Crystal record: Hf2I3Br3 (Pm)

This crystal was modelled from Zr2I3Br3 (Pm; itself made from MoBr3 by substitution) by replacing Zr by Hf.

The geometry is from PBE+D3(BJ) (VASP, 450 eV cutoff) under symmetry constraints.

Computing times, on virtual CPUs of a shared server
Method | k-points | One run
PBE+D3(BJ) (VASP) | 6×6×6 | 4.3 min on 2 CPUs
r2SCAN (VASP) | 6×6×6 | 4.5 min on 6 CPUs
HSE06 (VASP) | 3×3×3 | 2.7 min on 16 CPUs
One run is the wall time to compute the 8-atom cell from scratch, at fixed geometry with those k-points, plus any analysis of its bands, orbitals and charges, which differs between methods.

The density of states is a broadened average over interpolated bands, and can be 20% or more from the value at the Fermi level itself. The orbitals' densities at the program's own Fermi level add up to more than the PBE+D3(BJ) density of states. Two such values in three are over 10% too low, and some by half. The formation energy's elemental references include the Br2 molecule and the I2 molecule.

The crystal is monoclinic (Pm). Its primitive cell in extended XYZ format, in Å:
8
Lattice="7.0833 0 -0.2044 0 6.2263 0 -3.7191 0 6.1465" pbc="T T T"
Br 1.035 0 1.901
Br 2.227 3.113 4.084
Br 1.159 0 5.911
Hf 3.353 4.674 5.939
Hf 3.353 1.552 5.939
I 4.515 0 3.815
I -1.215 3.113 2.093
I 2.393 3.113 0.027

Property | PBE+D3(BJ)
Formation energy (eV/atom) | −1.369
Volume per atom (Å³) | 33.29
Density of states at E_F (states/eV per atom) | 0.37

It has no band gap in PBE+D3(BJ), and the states at the Fermi level are mainly Hf d.